Ni3P2I2 (C2/m)

The starting structure is that of Cr3Te4 (C2/m), with Cr replaced by Ni and Te replaced by equal parts of P and I in one ordered arrangement.

We optimised the atoms and lattice with plane-wave PBE in VASP, keeping the symmetry. We then ran LAK (VASP) on the result. For comparison we relaxed it with the machine-learned potential PET-OMat-S.

Computing times, on virtual CPUs of a shared server
Method | k-points | One run
PBE (VASP) | 11×8×11 | 3.1 min on 6 CPUs
LAK (VASP) | 11×8×11 | 7.4 min on 16 CPUs
PET-OMat-S | n/a | under 1 s on 1 CPU
One run is the wall time to compute the 7-atom cell from scratch, at fixed geometry with those k-points, plus any analysis of its bands, orbitals and charges, which differs between methods.

A machine-learned potential finds that this structure, once disturbed, distorts and gains at least 51 meV per atom. The density of states is a broadened average over interpolated bands, and can be 20% or more from the value at the Fermi level itself. The properties listed below are for a state with no moment on Ni. The formation energy's elemental references include the I2 molecule and orthorhombic P.

The crystal is monoclinic (C2/m). Its primitive cell in POSCAR format:
Ni3P2I2
1.0
0 3.594 0
-4.0436 0 5.3958
7.5148 -1.797 -0.6738
P Ni I
2 3 2
Direct
0.8404 0.5536 0.6809
0.1596 0.4464 0.3191
0 0 0
0.7527 0.717 0.5054
0.2473 0.283 0.4946
0.6084 0.8937 0.2169
0.3916 0.1063 0.7831

Method | Formation energy (eV/atom) | Volume per atom (Å³) | Density of states at E_F (states/eV per atom)
PBE | −0.100 | 19.42 | 0.62
PET-OMat-S | −0.105 | 18.79 | n/a
LAK | n/a | n/a | 0.51

It has no band gap in PBE, and the states at the Fermi level are mainly Ni d.

At 0 K, PET-OMat-S finds almost no stiffness against one strain.